Orthorhombic GaVO4 from first principles

This crystal was modelled from AlVO4 (Cmcm) by replacing Al by Ga.

VASP relaxed the cell in r2SCAN, with PBE PAW potentials (O, V_sv, Ga_d), a 520 eV cutoff, Gaussian smearing of 0.02 eV. That geometry also served for the hybrid HSE06 (VASP). A copy was also relaxed with PBEsol (Quantum ESPRESSO).

Computing times, on virtual CPUs of a shared Intel Xeon server
Method | k-points | One run
r2SCAN (VASP) | 5×5×4 | not given
PBEsol (Quantum ESPRESSO) | 5×5×4 | 2 min on 4 CPUs
TM (VASP) | 5×5×4 | not given
r2SCAN0 (VASP) | 3×3×2 | not given
HSE06 (VASP) | 3×3×2 | not given
HSE06+BSE (VASP) | 5×5×4 | not given
PBEsol+DMFT (w2dynamics) | 8×8×6 | not given
One run is the wall time to compute the 12-atom cell from scratch, at fixed geometry with those k-points, plus any analysis of its bands, orbitals and charges, which differs between methods. The time of a method with +BSE in its name includes its semilocal bands and screening, but not the run whose gap it borrows. DMFT's k-points and times are for primitive cells, which can have fewer atoms, and one run covers its bands and all the iterations of its loop.

The thermal expansion is from quasi-harmonic theory to first order, for the perfect crystal. Against 74 measured crystals, r2SCAN's mean coefficient was typically 10% off, and one time in ten 30% or more. PBEsol's was no worse, at 9% and 21%. The phonons were computed in supercells, with k-meshes of their own. The learned potential's expansion is only a rough guide: typically 10% off PBEsol's, and at times a third or more.

data_GaVO4
_symmetry_space_group_name_H-M 'Cmcm'
_symmetry_Int_Tables_number 63
_cell_length_a 5.586
_cell_length_b 8.202
_cell_length_c 6.036
_cell_angle_alpha 90
_cell_angle_beta 90
_cell_angle_gamma 90
loop_
_atom_site_label
_atom_site_fract_x
_atom_site_fract_y
_atom_site_fract_z
O1 0 0.238 0.5292
O2 0.2339 0.0204 0.25
Ga1 0 0 0
V1 0 0.6417 0.25

At 0 K, r2SCAN finds no imaginary vibration at the zone centre.

Property | r2SCAN | HSE06 | PBEsol
Band gap (eV) | 3.50 | 4.71 | 3.11
Formation energy (eV/atom) | −2.356 | n/a | −2.189
Volume per atom (Å³) | 11.52 | n/a | 11.49
Mean linear thermal expansion coefficient at 300 K (10⁻⁶/K) | 6.20 | n/a | 6.37

In r2SCAN the gap is indirect; the valence edge is mainly O p; the conduction edge is mainly V d. The machine-learned potential PET-OMAD-S disagrees on the mean linear thermal expansion coefficient at 300 K, giving 10.57 × 10⁻⁶/K. mBJ in the program VASP has no result, as it failed a test of convergence. Dynamical mean-field theory (PBEsol+DMFT in w2dynamics; U = 5.8 eV and J = 0.64 eV on V d; a static U of 8 eV on O p) describes the paramagnet at 600 K. Such results depend on U and J, and a gap is typically 0.6 eV off. The paramagnet is an insulator, whose states are 3% V d just below the gap and 74% just above. It has a gap of about 3.8 eV and no large unscreened d moment. Excitons were added by the Bethe-Salpeter equation (HSE06+BSE, in VASP), on PBEsol bands moved rigidly to the gap of HSE06. In tests, such excitons' binding energies lay up to 35% above those of published calculations. The ions are held still. In a polar crystal their screening weakens the real binding, at times severalfold if it is well under 1 eV. The equation's k-mesh and limited bands can put its refractive index 5% off, or 10% near the absorption edge. HSE06's gap is often 1 to 3 eV too narrow in a wide-gap crystal, and about 1 eV in a thin film, which puts the excitons too low by as much, and an index up to 15% too high. In HSE06+BSE, the lowest direct exciton's binding energy is 1.13 eV, the lowest bright exciton's energy is 3.70 eV and the mean refractive index at 589 nm is 2.15. The binding energy counts from the smallest direct gap, and that exciton is dark or weak.